Relaxed structures: Ga3PAs2

Films of Ga3PAs2 with (100) faces were cut to different thicknesses. Each has the bulk's composition, and bare surfaces. Indices refer to the conventional cell of the ordered crystal (C2). On the cubic axes of the simpler crystal in which P and As aren't told apart, (100) is of the type {110}. The in-plane lattice was held at the bulk's, and all atoms relaxed.

Ga3PAs2 (C2), relaxed in r2SCAN (VASP):
{"group": "C2", "cell": {"a": 12.499, "b": 5.589, "c": 7.916, "beta": 108.42}, "sites": [["As", "4c", 0.0006, 0.5837, 0.2545], ["As", "4c", 0.1673, 0.0832, 0.0856], ["Ga", "2a", 0, 0.3375, 0], ["Ga", "2b", 0, 0.3184, 0.5], ["Ga", "4c", 0.1669, 0.8411, 0.8273], ["Ga", "4c", 0.171, 0.8314, 0.3415], ["P", "4c", 0.1667, 0.0827, 0.5811]]}

Ga3PAs2 (C2), relaxed in PBEsol (VASP):
{"group": "C2", "cell": {"a": 12.483, "b": 5.578, "c": 7.906, "beta": 108.42}, "sites": [["As", "4c", 0.0006, 0.5838, 0.2549], ["As", "4c", 0.1673, 0.0831, 0.0857], ["Ga", "2a", 0, 0.338, 0], ["Ga", "2b", 0, 0.3174, 0.5], ["Ga", "4c", 0.1669, 0.8415, 0.8269], ["Ga", "4c", 0.1712, 0.8313, 0.3419], ["P", "4c", 0.1667, 0.0827, 0.5809]]}

The (100) surface of Ga3PAs2 (C2), 5.9 Å film, relaxed in r2SCAN (VASP):
12
Lattice="5.5885 0 0 0 7.9162 0 0 0 17.0562" pbc="T T F"
As 3.295 5.941 6.275
P 3.26 1.983 6.396
Ga 2.082 0.037 6.885
Ga 2.082 3.929 6.885
As 0.266 0.018 8.528
Ga 4.363 1.983 8.528
As 0.266 3.948 8.528
Ga 4.405 5.941 8.528
Ga 2.082 0.037 10.171
Ga 2.082 3.929 10.171
P 3.26 1.983 10.66
As 3.295 5.941 10.781

The (100) surface of Ga3PAs2 (C2), 5.9 Å film, relaxed in PBEsol (VASP):
12
Lattice="5.5775 0 0 0 7.9058 0 0 0 17.0562" pbc="T T F"
As 3.296 5.933 6.262
P 3.266 1.98 6.391
Ga 2.083 0.038 6.899
Ga 2.083 3.923 6.899
As 0.256 0.019 8.528
Ga 4.334 1.98 8.528
As 0.256 3.942 8.528
Ga 4.372 5.933 8.528
Ga 2.083 0.038 10.158
Ga 2.083 3.923 10.157
P 3.266 1.981 10.665
As 3.296 5.933 10.794

The (100) surface of Ga3PAs2 (C2), 11.8 Å film, relaxed in r2SCAN (VASP):
24
Lattice="5.5885 0 0 0 7.9162 0 0 0 22.9783" pbc="T T F"
As 3.337 5.936 6.24
P 3.326 1.981 6.397
Ga 2.174 3.922 6.946
Ga 2.183 0.036 6.952
Ga 4.556 5.941 8.396
As 0.364 0.022 8.544
Ga 4.484 1.975 8.464
As 0.363 3.937 8.546
P 3.176 1.966 10.48
As 3.187 5.956 10.455
Ga 1.768 0.045 10.578
Ga 1.82 3.918 10.551
Ga 4.562 1.946 12.401
Ga 4.614 5.989 12.428
P 0.382 0.025 12.498
As 0.393 3.951 12.523
As 3.158 1.969 14.434
As 3.157 5.97 14.432
Ga 1.689 0.016 14.514
Ga 1.761 3.966 14.583
Ga 4.977 1.955 16.026
Ga 4.968 5.985 16.032
P 0.532 0.01 16.581
As 0.542 3.971 16.739

The (100) surface of Ga3PAs2 (C2), 11.8 Å film, relaxed in PBEsol (VASP):
24
Lattice="5.5775 0 0 0 7.9058 0 0 0 22.9783" pbc="T T F"
As 3.335 5.93 6.235
P 3.33 1.984 6.394
Ga 2.192 0.042 6.977
Ga 2.177 3.919 6.975
Ga 4.541 5.939 8.393
Ga 4.463 1.975 8.469
As 0.36 0.027 8.555
As 0.354 3.934 8.561
As 3.179 5.951 10.45
P 3.166 1.963 10.479
Ga 1.762 0.049 10.585
Ga 1.817 3.913 10.558
Ga 4.55 1.94 12.393
Ga 4.606 5.981 12.421
P 0.377 0.025 12.5
As 0.39 3.943 12.529
As 3.149 1.961 14.423
As 3.143 5.96 14.417
Ga 1.675 0.014 14.509
Ga 1.752 3.955 14.585
Ga 4.98 1.946 16.002
Ga 4.966 5.975 16.003
P 0.541 0.004 16.585
As 0.546 3.964 16.743

The (100) surface of Ga3PAs2 (C2), 17.8 Å film, relaxed in r2SCAN (VASP):
36
Lattice="5.5885 0 0 0 7.9162 0 0 0 28.9004" pbc="T T F"
As 3.367 5.943 6.239
P 3.356 1.986 6.396
Ga 2.212 0.042 6.947
Ga 2.205 3.929 6.942
Ga 4.582 5.95 8.398
As 0.394 0.028 8.54
Ga 4.512 1.979 8.464
As 0.387 3.944 8.528
P 3.206 1.97 10.483
Ga 1.85 3.924 10.521
As 3.22 5.96 10.465
Ga 1.802 0.048 10.568
Ga 4.581 1.939 12.42
P 0.402 0.027 12.479
As 0.403 3.949 12.475
Ga 4.643 5.996 12.451
As 3.207 5.978 14.447
Ga 1.725 0.008 14.45
As 3.207 1.954 14.454
Ga 1.831 3.966 14.45
Ga 4.643 1.936 16.449
As 0.403 3.983 16.426
P 0.402 7.905 16.422
Ga 4.581 5.993 16.481
Ga 1.802 7.883 18.333
As 3.22 1.972 18.436
Ga 1.85 4.008 18.38
P 3.206 5.962 18.417
As 0.387 3.988 20.373
Ga 4.512 5.953 20.436
As 0.394 7.904 20.36
Ga 4.582 1.982 20.502
Ga 2.205 4.003 21.958
Ga 2.212 7.89 21.953
P 3.356 5.946 22.504
As 3.367 1.989 22.661

The (100) surface of Ga3PAs2 (C2), 17.8 Å film, relaxed in PBEsol (VASP):
36
Lattice="5.5775 0 0 0 7.9058 0 0 0 28.9004" pbc="T T F"
As 3.37 5.934 6.244
P 3.362 1.981 6.4
Ga 2.219 0.042 6.979
Ga 2.211 3.92 6.968
Ga 4.565 5.941 8.41
Ga 4.491 1.974 8.478
As 0.381 3.935 8.542
As 0.388 0.027 8.556
P 3.197 1.965 10.49
Ga 1.845 3.913 10.529
As 3.211 5.95 10.471
Ga 1.797 0.049 10.576
Ga 4.569 1.933 12.42
P 0.399 0.028 12.482
As 0.401 3.941 12.482
Ga 4.635 5.988 12.453
As 3.201 5.975 14.445
Ga 1.713 0.008 14.45
As 3.201 1.947 14.455
Ga 1.834 3.961 14.45
Ga 4.635 1.934 16.447
As 0.401 3.981 16.418
P 0.399 7.894 16.419
Ga 4.569 5.988 16.48
Ga 1.797 7.872 18.324
As 3.211 1.972 18.429
Ga 1.845 4.009 18.372
P 3.197 5.957 18.41
As 0.388 7.894 20.344
As 0.381 3.987 20.359
Ga 4.491 5.947 20.422
Ga 4.565 1.981 20.491
Ga 2.211 4.002 21.932
Ga 2.219 7.879 21.922
P 3.362 5.94 22.5
As 3.37 1.988 22.656
